Relaxed structures: RhCo2

In RhCo2, every Co atom was replaced by Ni, Ru or Ir. Each began in the structure of RhCo2, and the atoms and the lattice relaxed within its symmetry.

RhRu2 (P-3m1), relaxed in PBE (Quantum ESPRESSO):
{"group": "P-3m1", "cell": {"a": 2.699, "c": 6.622}, "sites": [["Rh", "1a", 0, 0, 0], ["Ru", "2d", "1/3", "2/3", 0.3395]]}

RhIr2 (P-3m1), relaxed in PBE (Quantum ESPRESSO):
{"group": "P-3m1", "cell": {"a": 2.725, "c": 6.681}, "sites": [["Ir", "2d", "1/3", "2/3", 0.334], ["Rh", "1a", 0, 0, 0]]}

RhIr2 (P-3m1), held on the lattice of RhCo2, relaxed in PBE (Quantum ESPRESSO):
{"group": "P-3m1", "cell": {"a": 2.61, "c": 6.256}, "sites": [["Ir", "2d", "1/3", "2/3", 0.3323], ["Rh", "1a", 0, 0, 0]]}
